Relaxed structures: BaCaGa

Films of BaCaGa with (101) faces were cut to different thicknesses. Each has the bulk's composition, and bare surfaces. Indices refer to the conventional cell of the ordered crystal (P4/nmm). The in-plane lattice was held at the bulk's, and all atoms relaxed.

BaCaGa (P4/nmm), relaxed in PBEsol (GPAW):
{"group": "P4/nmm", "origin": 2, "cell": {"a": 5.102, "c": 8.036}, "sites": [["Ba", "2c", 0.25, 0.25, 0.6308], ["Ca", "2a", 0.25, 0.75, 0], ["Ga", "2c", 0.25, 0.25, 0.2224]]}

The (101) surface of BaCaGa (P4/nmm), 4.3 Å film, relaxed in PBEsol (GPAW):
6
Lattice="9.5156 0 0 0 5.105 0 0 0 16.2695" pbc="T T F"
Ba 1.045 0 6.596
Ca 6.553 0 7.013
Ga 8.382 2.553 7.617
Ga 3.769 0 8.653
Ca 5.598 2.553 9.257
Ba 1.591 2.553 9.674

The (101) surface of BaCaGa (P4/nmm), 4.3 Å film, relaxed in r2SCAN (VASP):
6
Lattice="9.624 0 0 0 5.2003 0 0 0 16.2695" pbc="T T F"
Ba 1.098 0 6.58
Ca 6.68 0 7.055
Ga 8.477 2.6 7.586
Ga 3.813 0 8.683
Ca 5.61 2.6 9.214
Ba 1.568 2.6 9.689

The (101) surface of BaCaGa (P4/nmm), 8.6 Å film, relaxed in PBEsol (GPAW):
12
Lattice="9.5156 0 0 0 5.105 0 0 0 20.5643" pbc="T T F"
Ba 0.98 0 6.838
Ca 6.599 0 6.852
Ga 8.304 2.553 7.862
Ga 3.771 0 8.561
Ca 5.345 2.553 8.971
Ba 1.572 2.553 10.038
Ba 7.828 0 10.527
Ca 4.055 0 11.593
Ga 5.629 2.553 12.003
Ga 1.096 0 12.702
Ca 2.801 2.553 13.712
Ba 8.42 2.553 13.727

The (101) surface of BaCaGa (P4/nmm), 12.9 Å film, relaxed in PBEsol (GPAW):
18
Lattice="9.5156 0 0 0 5.105 0 0 0 24.859" pbc="T T F"
Ba 0.852 0 6.73
Ca 6.488 0 6.925
Ga 8.217 2.553 7.857
Ga 3.688 0 8.411
Ca 5.319 2.553 9.101
Ba 1.453 2.553 9.855
Ba 7.828 0 10.719
Ca 4.022 0 11.397
Ga 5.573 2.553 12.248
Ga 1.075 0 12.611
Ca 2.626 2.553 13.462
Ba 8.335 2.553 14.14
Ba 5.195 0 15.004
Ca 1.329 0 15.758
Ga 2.96 2.553 16.448
Ga 7.947 0 17.002
Ca 0.16 2.553 17.934
Ba 5.796 2.553 18.129

The (101) surface of BaCaGa (P4/nmm), 12.9 Å film, relaxed in r2SCAN (VASP):
18
Lattice="9.624 0 0 0 5.2003 0 0 0 24.859" pbc="T T F"
Ba 0.913 0 6.641
Ca 6.604 0 6.87
Ga 8.332 2.6 7.781
Ga 3.775 0 8.377
Ca 5.397 2.6 9.035
Ba 1.498 2.6 9.806
Ba 7.921 0 10.707
Ca 4.072 0 11.389
Ga 5.62 2.6 12.217
Ga 1.104 0 12.642
Ca 2.651 2.6 13.47
Ba 8.427 2.6 14.152
Ba 5.225 0 15.054
Ca 1.326 0 15.824
Ga 2.949 2.6 16.482
Ga 8.016 0 17.078
Ca 0.12 2.6 17.989
Ba 5.811 2.6 18.218

The (101) surface of BaCaGa (P4/nmm), 17.2 Å film, relaxed in PBEsol (GPAW):
24
Lattice="9.5156 0 0 0 5.105 0 0 0 29.1538" pbc="T T F"
Ba 0.827 0 6.757
Ca 6.463 0 6.914
Ga 8.194 2.553 7.859
Ga 3.668 0 8.452
Ca 5.307 2.553 9.104
Ba 1.451 2.553 9.883
Ba 7.792 0 10.664
Ca 4.024 0 11.448
Ga 5.525 2.553 12.241
Ga 1.075 0 12.525
Ca 2.64 2.553 13.537
Ba 8.26 2.553 13.996
Ba 5.152 0 15.158
Ca 1.256 0 15.617
Ga 2.821 2.553 16.629
Ga 7.887 0 16.913
Ca 9.388 2.553 17.705
Ba 5.62 2.553 18.489
Ba 2.445 0 19.271
Ca 8.105 0 20.05
Ga 0.228 2.553 20.702
Ga 5.217 0 21.295
Ca 6.949 2.553 22.24
Ba 3.07 2.553 22.397

The (101) surface of BaCaGa (P4/nmm), 17.2 Å film, relaxed in r2SCAN (VASP):
24
Lattice="9.624 0 0 0 5.2003 0 0 0 29.1538" pbc="T T F"
Ba 0.837 0 6.661
Ca 6.528 0 6.838
Ga 8.261 2.6 7.775
Ga 3.71 0 8.409
Ca 5.341 2.6 9.023
Ba 1.457 2.6 9.834
Ba 7.851 0 10.606
Ca 4.051 0 11.431
Ga 5.557 2.6 12.197
Ga 1.083 0 12.515
Ca 2.659 2.6 13.531
Ba 8.35 2.6 13.969
Ba 5.215 0 15.185
Ca 1.281 0 15.622
Ga 2.858 2.6 16.639
Ga 8.007 0 16.957
Ca 9.513 2.6 17.723
Ba 5.714 2.6 18.548
Ba 2.484 0 19.32
Ca 8.223 0 20.131
Ga 0.23 2.6 20.745
Ga 5.304 0 21.378
Ca 7.037 2.6 22.315
Ba 3.103 2.6 22.492
